Relaxed structures: HfZrO4

Biaxial strain was applied to HfZrO4 in the (001) plane. Positive strain is tensile. The atoms and the rest of the lattice relaxed, so that the only stress is the imposed one.

HfZrO4 (P-4m2), +0.5% biaxial strain in the (001) plane, relaxed in PBEsol (VASP):
{"group": "P-4m2", "cell": {"a": 3.587, "c": 5.143}, "sites": [["Hf", "1a", 0, 0, 0], ["O", "2g", 0, 0.5, 0.2962], ["O", "2g", 0, 0.5, 0.8005], ["Zr", "1c", 0.5, 0.5, 0.5]]}

HfZrO4 (P-4m2), +1.5% biaxial strain in the (001) plane, other dimensions held, relaxed in PBEsol (VASP):
{"group": "P-4m2", "cell": {"a": 3.623, "c": 5.154}, "sites": [["Hf", "1a", 0, 0, 0], ["O", "2g", 0, 0.5, 0.2998], ["O", "2g", 0, 0.5, 0.804], ["Zr", "1c", 0.5, 0.5, 0.5]]}
